Relaxed structures: In9GaSn2

One point defect at a time was put into In9GaSn2: Sn-on-In antisite (site 2 of 4); In-on-Sn antisite. The perfect cell has 24 atoms. Its lattice was held, and the atoms relaxed.

In9GaSn2 (P4/mmm), relaxed in r2SCAN:
{"group": "P4/mmm", "cell": {"a": 4.932, "c": 12.759}, "sites": [["Ga", "1b", 0, 0, 0.5], ["In", "1d", 0.5, 0.5, 0.5], ["In", "2f", 0, 0.5, 0], ["In", "2h", 0.5, 0.5, 0.1678], ["In", "4i", 0, 0.5, 0.3405], ["Sn", "2g", 0, 0, 0.1733]]}

In9GaSn2 (P4/mmm), relaxed in r2SCAN+rVV10:
{"group": "P4/mmm", "cell": {"a": 4.866, "c": 12.804}, "sites": [["Ga", "1b", 0, 0, 0.5], ["In", "1d", 0.5, 0.5, 0.5], ["In", "2f", 0, 0.5, 0], ["In", "2h", 0.5, 0.5, 0.1685], ["In", "4i", 0, 0.5, 0.3408], ["Sn", "2g", 0, 0, 0.1729]]}

A neutral Sn-on-In antisite (site 2 of 4) in In9GaSn2 (P4/mmm), 24-atom cell, relaxed in r2SCAN:
{"group": "I4/mmm", "cell": {"a": 6.975, "c": 25.517}, "sites": [["Ga", "4c", 0, 0.5, 0], ["In", "2b", 0, 0, 0.5], ["In", "4e", 0, 0, 0.1661], ["In", "4e", 0, 0, 0.3333], ["In", "8f", 0.25, 0.25, 0.25], ["In", "16m", 0.2491, 0.2491, 0.4205], ["Sn", "2a", 0, 0, 0], ["Sn", "8g", 0, 0.5, 0.1634]]}

A neutral Sn-on-In antisite (site 2 of 4) in In9GaSn2 (P4/mmm), 24-atom cell, relaxed in PBEsol:
{"group": "I4/mmm", "cell": {"a": 6.95, "c": 25.01}, "sites": [["Ga", "4c", 0, 0.5, 0], ["In", "2b", 0, 0, 0.5], ["In", "4e", 0, 0, 0.1658], ["In", "4e", 0, 0, 0.3336], ["In", "8f", 0.25, 0.25, 0.25], ["In", "16m", 0.2492, 0.2492, 0.4204], ["Sn", "2a", 0, 0, 0], ["Sn", "8g", 0, 0.5, 0.164]]}

A neutral Sn-on-In antisite (site 2 of 4) in In9GaSn2 (P4/mmm), 24-atom cell, relaxed in r2SCAN+rVV10:
{"group": "I4/mmm", "cell": {"a": 6.882, "c": 25.608}, "sites": [["Ga", "4c", 0, 0.5, 0], ["In", "2b", 0, 0, 0.5], ["In", "4e", 0, 0, 0.1658], ["In", "4e", 0, 0, 0.3334], ["In", "8f", 0.25, 0.25, 0.25], ["In", "16m", 0.2488, 0.2488, 0.4206], ["Sn", "2a", 0, 0, 0], ["Sn", "8g", 0, 0.5, 0.1635]]}

A neutral In-on-Sn antisite in In9GaSn2 (P4/mmm), 24-atom cell, relaxed in r2SCAN:
{"group": "I4mm", "cell": {"a": 6.975, "c": 25.517}, "sites": [["Ga", "2a", 0, 0, 0.5001], ["Ga", "2a", 0, 0, 0.9996], ["In", "2a", 0, 0, 0.3356], ["In", "4b", 0, 0.5, 0.0007], ["In", "4b", 0, 0.5, 0.1654], ["In", "4b", 0, 0.5, 0.3336], ["In", "8c", 0.2479, 0.2479, 0.7494], ["In", "8c", 0.2491, 0.2491, 0.0797], ["In", "8c", 0.2495, 0.2495, 0.4209], ["Sn", "2a", 0, 0, 0.1643], ["Sn", "2a", 0, 0, 0.6626], ["Sn", "2a", 0, 0, 0.8379]]}

A neutral In-on-Sn antisite in In9GaSn2 (P4/mmm), 24-atom cell, relaxed in PBEsol:
{"group": "I4mm", "cell": {"a": 6.95, "c": 25.01}, "sites": [["Ga", "2a", 0, 0, 0.5], ["Ga", "2a", 0, 0, 0], ["In", "2a", 0, 0, 0.3358], ["In", "4b", 0, 0.5, 0.0005], ["In", "4b", 0, 0.5, 0.1654], ["In", "4b", 0, 0.5, 0.3339], ["In", "8c", 0.2486, 0.2486, 0.7496], ["In", "8c", 0.2493, 0.2493, 0.0796], ["In", "8c", 0.2498, 0.2498, 0.4208], ["Sn", "2a", 0, 0, 0.1643], ["Sn", "2a", 0, 0, 0.663], ["Sn", "2a", 0, 0, 0.8371]]}

A neutral In-on-Sn antisite in In9GaSn2 (P4/mmm), 24-atom cell, relaxed in r2SCAN+rVV10:
{"group": "I4mm", "cell": {"a": 6.882, "c": 25.608}, "sites": [["Ga", "2a", 0, 0, 0.5002], ["Ga", "2a", 0, 0, 0.9997], ["In", "2a", 0, 0, 0.3357], ["In", "4b", 0, 0.5, 0.0005], ["In", "4b", 0, 0.5, 0.1652], ["In", "4b", 0, 0.5, 0.3341], ["In", "8c", 0.2491, 0.2491, 0.7497], ["In", "8c", 0.2495, 0.2495, 0.0796], ["In", "8c", 0.2497, 0.2497, 0.4208], ["Sn", "2a", 0, 0, 0.1642], ["Sn", "2a", 0, 0, 0.6633], ["Sn", "2a", 0, 0, 0.8369]]}
